Computed properties of Mg2ZnCd3O6 (Cm)

Mg2ZnCd3O6 was derived from MgZn2O3 (Cm; itself made from ZnO by substitution) by replacing 75% of the Zn by Cd in an ordered pattern.

How was it computed?
We optimised the atoms and lattice with plane-wave LDA in VASP, keeping the symmetry. For comparison we relaxed it with the machine-learned potential SevenNet-l3i5.

Computing times, on virtual CPUs of a shared server
Method | k-points | One run
LDA (VASP) | 8×6×8 | 3 min on 4 CPUs
SevenNet-l3i5 | n/a | under 1 s on 1 CPU
One run is the wall time to compute the 12-atom cell from scratch, at fixed geometry with those k-points, plus any analysis of its bands, orbitals and charges, which differs between methods.

Where are the atoms?
data_Mg2ZnCd3O6
_symmetry_space_group_name_H-M 'Cm'
_symmetry_Int_Tables_number 8
_cell_length_a 17.693
_cell_length_b 3.353
_cell_length_c 5.451
_cell_angle_alpha 90
_cell_angle_beta 90.25
_cell_angle_gamma 90
loop_
_atom_site_label
_atom_site_fract_x
_atom_site_fract_y
_atom_site_fract_z
O1 0.5447 0 0.1453
O2 0.1025 0 0.6009
O3 0.2302 0 0.0935
O4 0.7806 0 0.6408
O5 0.8888 0 0.0941
O6 0.4539 0 0.6495
Mg1 0.7812 0 0.9966
Mg2 0.4426 0 0.0041
Zn1 0.5528 0 0.5019
Cd1 0.1093 0 0.0039
Cd2 0.2198 0 0.4935
Cd3 0.8935 0 0.494

What is known of its stability?
At 0 K, SevenNet-l3i5 finds no imaginary vibration in a supercell of 24 atoms. Its LDA energy of mixing from MgZn2O3 and MgCd2O3 in the Cm structure is −5 meV/atom.

What does the calculation predict?
Property | LDA | SevenNet-l3i5
Band gap (eV) | 0.60 | n/a
Formation energy (eV/atom) | −1.876 | −1.604
Volume per atom (Å³) | 13.47 | 14.55
Bulk modulus (GPa) | n/a | 105

In LDA the gap is direct; the valence edge is mainly O p; the conduction edge is mainly O s and Cd s. Local-orbital PBE in the program CP2K has no result, as it failed a test of convergence.